Monoclinic Pt4Pd5Au3 from first principles

This crystal was derived from PtPd2 (P-3m1) by replacing 37.5% of the Pd by Au in an ordered pattern.

Method
r2SCAN: meta-GGA DFT, gave the structure
HSE12: hybrid DFT, relaxed for itself
PBEsol: plane-wave DFT, relaxed for itself

Computing times, on virtual CPUs of a shared AMD EPYC server
Method | k-points | One run
r2SCAN | 6×6×5 | 3.2 min on 1 CPU
PBEsol | 6×6×5 | 1.9 min on 1 CPU
HSE12 | 6×6×5 | 2.3 min on 8 CPUs
One run is the wall time to compute the 12-atom cell from scratch, at fixed geometry with those k-points, plus any analysis of its bands, orbitals and charges, which differs between methods.

HSE12 tends to make a metal's bands too wide and its moments too large, so a GGA is often nearer to measurement. HSE12 is a refit of the screened hybrid HSE06, with more exact exchange. The density of states is a broadened average over interpolated bands, and can be 20% or more from the value at the Fermi level itself.

Properties
Property | Method and value
Formation energy (eV/atom) | r2SCAN gives −0.042, PBEsol gives −0.032
Volume per atom (Å³) | r2SCAN gives 15.62, HSE12 gives 15.54, PBEsol gives 15.26
Bulk modulus (GPa) | PBEsol gives 224
Density of states within 0.4 eV of E_F (states/eV per atom) | r2SCAN gives 1.17, HSE12 gives 0.69, PBEsol gives 1.25
Shear modulus (GPa) | PBEsol gives 56
Debye temperature from elasticity (K) | PBEsol gives 244

It has no band gap in r2SCAN, and the states at the Fermi level are mainly Pd d and Pt d. It has none in HSE12 either.

Stability
At 0 K, r2SCAN finds no imaginary vibration at the zone centre.

Structure
The crystal is monoclinic (Cm). Its primitive cell in POSCAR format:
Pt4Pd5Au3
1.0
-2.7917 4.8354 0
-2.7854 -4.8317 -0.007
0.0086 0.005 6.9532
Au Pd Pt
3 5 4
Direct
0.1647 0.3294 0.3351
0.6659 0.3318 0.3397
0.3347 0.6695 0.6625
0.1652 0.8322 0.3312
0.667 0.8322 0.3312
0.3322 0.1656 0.6703
0.8333 0.1656 0.6703
0.8345 0.669 0.6661
0.9999 0.9997 0.998
0.9997 0.5021 0.9977
0.5005 0.001 0.0004
0.5024 0.5021 0.9977